Relaxed structures: Ag3AsS3

One point defect at a time was put into Ag3AsS3: As vacancy; S vacancy; As interstitial. The perfect cell has 28 atoms. Its lattice was held, and the atoms relaxed.

A neutral As vacancy in Ag3AsS3 (R3c), 28-atom cell, relaxed in PBEsol (VASP):
27
Lattice="5.3161 3.0692 -5.8511 -5.3161 3.0692 -5.8511 0 6.1385 5.8511" pbc="T T T"
S 0.543 5.255 -8.271
S -0.043 10.273 -7.234
S -3.542 4.141 -7.015
S 3.714 4.187 -6.79
Ag 1.227 3.589 -6.593
Ag -1.684 3.412 -5.616
Ag -0.819 8.758 -5.536
Ag 3.561 5.569 -4.583
S 0.1 4.186 -4.153
S -1.877 7.082 -4.184
Ag 2.62 2.493 -3.995
S 1.606 7.207 -4.03
Ag -4.194 5.7 -3.943
Ag 1.549 9.645 -3.749
As -0.135 6.147 -2.988
Ag -2.589 8.866 -2.806
S -3.391 3.743 -2.643
S 3.687 4.096 -2.564
Ag -0.908 2.758 -2.524
Ag 2.752 6.326 -1.826
Ag 1.653 3.694 -1.313
Ag -3.439 5.461 -0.894
As -5.22 9.089 -0.057
S 1.533 7.386 0.114
S -0.066 4.165 0.337
S -1.955 7.03 0.348
As -0.068 6.235 1.354

A neutral S vacancy in Ag3AsS3 (R3c), 28-atom cell, relaxed in PBEsol (VASP):
27
Lattice="5.3161 3.0692 -5.8511 -5.3161 3.0692 -5.8511 0 6.1385 5.8511" pbc="T T T"
S 3.432 4.19 -7.377
As 0.058 6.152 -7.319
S -3.947 3.668 -6.973
Ag 2.683 5.584 -5.586
Ag -0.075 9.23 -5.504
Ag -2.338 3.879 -5.137
S -1.427 7.431 -4.381
Ag 2.588 2.839 -4.112
S -0.094 4.236 -4.144
Ag -4.607 5.912 -3.824
S 2.008 7.001 -3.75
Ag 1.932 9.6 -3.571
As -0.032 6.213 -2.991
S -0.314 10.422 -2.748
S -3.55 4.14 -2.646
Ag -2.62 8.51 -2.621
Ag 0.142 2.561 -2.365
S 3.547 4.2 -2.298
Ag 3.801 6.769 -1.86
Ag -2.873 5.82 -1.107
Ag 0.468 8.915 -1.063
Ag 2.123 3.556 -0.395
As 4.69 8.791 -0.327
S 1.654 7.287 0.227
S -0.179 4.224 0.31
S -1.849 7.287 0.449
As -0.014 6.245 1.433

A neutral As interstitial in Ag3AsS3 (R3c), 28-atom cell, relaxed in PBEsol (VASP):
29
Lattice="5.3161 3.0692 -5.8511 -5.3161 3.0692 -5.8511 0 6.1385 5.8511" pbc="T T T"
S 1.641 6.795 -8.316
As -0.346 6.023 -7.34
S -3.853 4.196 -6.966
S 0.219 10.077 -6.758
S 3.54 3.705 -6.669
As 0.116 12.082 -5.667
Ag 3.176 5.928 -5.635
Ag -1.987 3.972 -5.53
Ag -0.978 8.645 -5.167
Ag 1.99 3.252 -4.796
As 1.222 7.187 -4.663
S -0.209 3.889 -3.954
Ag -4.128 5.527 -4.024
S -1.939 6.868 -3.66
S 2.327 8.237 -2.999
As 0.026 5.931 -2.912
Ag 3.981 6.428 -2.759
S 3.356 4.013 -2.721
S -0.166 10.289 -2.709
Ag -2.396 9.061 -2.594
Ag -0.753 2.31 -2.27
Ag 0.402 8.347 -1.19
Ag -2.831 5.603 -1.124
Ag 1.995 5.101 -1.044
S -1.456 7.154 0.18
S 0.061 4.062 0.436
S 1.872 6.845 0.778
As -0.108 6.016 1.662
Ag -3.102 7.703 2.006
